Crystal record: Cs2TaBr3ClI2 (Fmm2)

Cs2TaBr3ClI2 was built from Cs2NbCl4I2 (I4/mmm) by replacing Nb by Ta, then replacing 75% of the Cl by Br in an ordered pattern.

Structure relaxed by r2SCAN in a DFT program. Relaxed separately: the hybrid HSE06 and PBEsol.

Computing times, on virtual CPUs of a shared AMD EPYC server
Method | k-points | One run
r2SCAN | 6×6×6 | 2.8 min on 1 CPU
PBEsol | 6×6×6 | 91 s on 1 CPU
r2SCAN+SOC | 6×6×6 | 2.7 min on 4 CPUs
HSE06 | 6×6×6 | 2.3 min on 12 CPUs
HSE12s | 6×6×6 | 62 s on 12 CPUs
One run is the wall time to compute the 9-atom cell from scratch, at fixed geometry with those k-points, plus any analysis of its bands, orbitals and charges, which differs between methods.

The formation energy's elemental references include the Br2 molecule and the I2 molecule. HSE06 tends to make a metal's bands too wide and its moments too large, so a GGA is often nearer to measurement. The density of states is a broadened average over interpolated bands, and can be 20% or more from the value at the Fermi level itself. A review of the runs doubts the band gap and density of states, as a missing or small moment may come from starting with too little spin, or none.

The crystal is orthorhombic (Fmm2). Its primitive cell in JSON:
{"lattice_angstrom": [[-4.0091, 4.0091, 5.4929], [4.0091, -4.0091, 5.4929], [3.9011, 3.9011, -5.4929]], "species": ["Cl", "Br", "Br", "Br", "Ta", "I", "I", "Cs", "Cs"], "fractional": [[0.2186, 0.2186, 0.4373], [0.7707, 0.7707, 0.5413], [0.2296, 0.7745, 0.0041], [0.7745, 0.2296, 0.0041], [0.0028, 0.0028, 0.0055], [0.2563, 0.2563, 0.0018], [0.7455, 0.7455, 0.0018], [0.751, 0.251, 0.5021], [0.251, 0.751, 0.5021]]}

Method | Formation energy (eV/atom) | Volume per atom (Å³) | Bulk modulus (GPa) | Density of states within 0.4 eV of E_F (states/eV per atom)
r2SCAN | −1.570 | 38.18 | 11 | 0.75
HSE06 | −1.422 | 39.95 | n/a | 0.36
PBEsol | −1.412 | 35.77 | 11 | 0.75

It has no band gap in r2SCAN, and the states at the Fermi level are mainly Ta d. It has none in HSE06 or HSE12s either.

At 0 K, PBEsol finds no imaginary vibration at the zone centre, though the machine-learned potential MACE-MPA-0 finds a vibration that is very soft or unstable.